Computed properties of Ba3SrNi2Bi2O12 (P-4m2)

This crystal was built from Ba2NiBiO6 (Fm-3m) by replacing 25% of the Ba by Sr in an ordered pattern.

Method
We optimised the atoms and lattice with plane-wave r2SCAN in VASP, keeping the symmetry. We then ran vdW-DF2 (VASP) on the result. For comparison we relaxed it with PBEsol (VASP) and the machine-learned potential PET-OMAD-S.

Computing times, on virtual CPUs of a shared Intel Xeon server
Method | k-points | One run
r2SCAN (VASP) | 6×6×4 | not given
PBEsol (VASP) | 6×6×4 | not given
vdW-DF2 (VASP) | 6×6×4 | not given
PET-OMAD-S | n/a | under 1 s on 1 CPU
PBEsol+DMFT (w2dynamics) | 6×6×4 | 12 min on 8 CPUs
One run is the wall time to compute the 20-atom cell from scratch, at fixed geometry with those k-points, plus any analysis of its bands, orbitals and charges, which differs between methods. DMFT's k-points and times are for primitive cells, which can have fewer atoms, and one run covers its bands and all the iterations of its loop.

The properties listed below are for a state with no moment on Ni. vdW-DF2 is the second nonlocal van der Waals functional, made for molecules. The density of states is a broadened average over interpolated bands, and can be 20% or more from the value at the Fermi level itself.

Structure
data_Ba3SrNi2Bi2O12
_symmetry_space_group_name_H-M 'P-4m2'
_symmetry_Int_Tables_number 115
_cell_length_a 5.752
_cell_length_b 5.752
_cell_length_c 8.127
_cell_angle_alpha 90
_cell_angle_beta 90
_cell_angle_gamma 90
loop_
_atom_site_label
_atom_site_fract_x
_atom_site_fract_y
_atom_site_fract_z
O1 0.5 0 0.4879
O2 0.5 0 0.0123
O3 0.2587 0.2342 0.255
Ni1 0.5 0 0.2516
Sr1 0 0 0.5
Ba1 0.5 0.5 0
Ba2 0 0 0
Ba3 0.5 0.5 0.5
Bi1 0 0.5 0.2516

Properties
Method | Formation energy (eV/atom) | Volume per atom (Å³) | Density of states within 0.4 eV of E_F (states/eV per atom)
r2SCAN | −1.906 | 13.45 | 0.18
PBEsol | −1.773 | 13.28 | 0.63
PET-OMAD-S | n/a | 13.34 | n/a
vdW-DF2 | n/a | n/a | 0.41

It has no band gap in r2SCAN, and the states at the Fermi level are mainly Ni d and O p. The hybrid HSE06 in the program VASP has no result, as it failed a test of convergence. Dynamical mean-field theory (PBEsol+DMFT in w2dynamics; U = 8.9 eV and J = 0.93 eV on Ni d; a static U of 8 eV on O p) describes the paramagnet at 600 K. Such results depend on U and J, and some true Mott insulators stay metals. The paramagnet is a Fermi liquid. It has a mass enhancement of 1.4 and no large unscreened d moment.

Stability
At 0 K, PET-OMAD-S finds it unstable, with imaginary vibration at the zone centre (down to 74i cm⁻¹).